Relaxed structures: LiSn2C4

In LiSn2C4, every C atom was replaced by B or Si. Each began in the structure of LiSn2C4, and the atoms and the lattice relaxed within its symmetry.

LiSn2C4 (Amm2), unstable to distortion according to a learned potential, relaxed in rev-vdW-DF2 (VASP):
{"group": "Amm2", "cell": {"a": 3.31, "b": 5.22, "c": 12.099}, "sites": [["C", "4e", 0.5, 0.1276, 0.5644], ["C", "4e", 0.5, 0.1358, 0.1168], ["Li", "2a", 0, 0, 0.0104], ["Sn", "4e", 0.5, 0.2493, 0.3135]]}

LiSn2B4 (Amm2), held on the lattice of LiSn2C4, relaxed in rev-vdW-DF2 (VASP):
{"group": "Amm2", "cell": {"a": 3.311, "b": 5.22, "c": 12.099}, "sites": [["B", "4e", 0.5, 0.1508, 0.5331], ["B", "4e", 0.5, 0.1514, 0.1326], ["Li", "2a", 0, 0, 0.0139], ["Sn", "4e", 0.5, 0.2488, 0.8274]]}
